Relaxed structures: W2S3Se

In W2S3Se, one Se atom in 4 was replaced by Cl, As or I. All runs used one cell of 24 atoms, in which the atoms and the lattice relaxed.

Cl substituting for Se in W2S3Se (P3m1), 1 in 4, relaxed in rev-vdW-DF2 (VASP):
{"group": "P3m1", "cell": {"a": 6.37, "c": 12.616}, "sites": [["Cl", "1a", 0, 0, 0.1126], ["S", "1a", 0, 0, 0.3899], ["S", "1c", "2/3", "1/3", 0.6228], ["S", "1c", "2/3", "1/3", 0.8727], ["S", "3d", 0.0069, 0.5035, 0.3784], ["S", "3d", 0.1667, 0.3333, 0.8725], ["S", "3d", 0.1667, 0.3335, 0.6231], ["Se", "3d", 0.0007, 0.5004, 0.1198], ["W", "1a", 0, 0, 0.7478], ["W", "1c", "2/3", "1/3", 0.2575], ["W", "3d", 0.1574, 0.3147, 0.2573], ["W", "3d", 0.5001, 0.0001, 0.7478]]}

As substituting for Se in W2S3Se (P3m1), 1 in 4, relaxed in rev-vdW-DF2 (VASP):
{"group": "P3m1", "cell": {"a": 6.408, "c": 12.508}, "sites": [["As", "1a", 0, 0, 0.1127], ["S", "1a", 0, 0, 0.3846], ["S", "1c", "2/3", "1/3", 0.6219], ["S", "1c", "2/3", "1/3", 0.872], ["S", "3d", 0.0001, 0.5001, 0.3816], ["S", "3d", 0.1666, 0.3333, 0.8721], ["S", "3d", 0.1667, 0.3333, 0.6219], ["Se", "3d", 0.0004, 0.5002, 0.1203], ["W", "1a", 0, 0, 0.747], ["W", "1c", "2/3", "1/3", 0.2583], ["W", "3d", 0.0001, 0.5001, 0.747], ["W", "3d", 0.1632, 0.3264, 0.2582]]}

I substituting for Se in W2S3Se (P3m1), 1 in 4, relaxed in rev-vdW-DF2 (VASP):
{"group": "P3m1", "cell": {"a": 6.413, "c": 12.729}, "sites": [["I", "1a", 0, 0, 0.0979], ["S", "1a", 0, 0, 0.3823], ["S", "1c", "2/3", "1/3", 0.6219], ["S", "1c", "2/3", "1/3", 0.8688], ["S", "3d", 0.0019, 0.501, 0.3845], ["S", "3d", 0.1665, 0.3331, 0.6222], ["S", "3d", 0.1672, 0.3345, 0.8681], ["Se", "3d", 0.5001, 0.0002, 0.125], ["W", "1a", 0, 0, 0.7455], ["W", "1c", "2/3", "1/3", 0.2615], ["W", "3d", 0.1678, 0.3357, 0.2624], ["W", "3d", 0.5003, 0.0006, 0.7451]]}
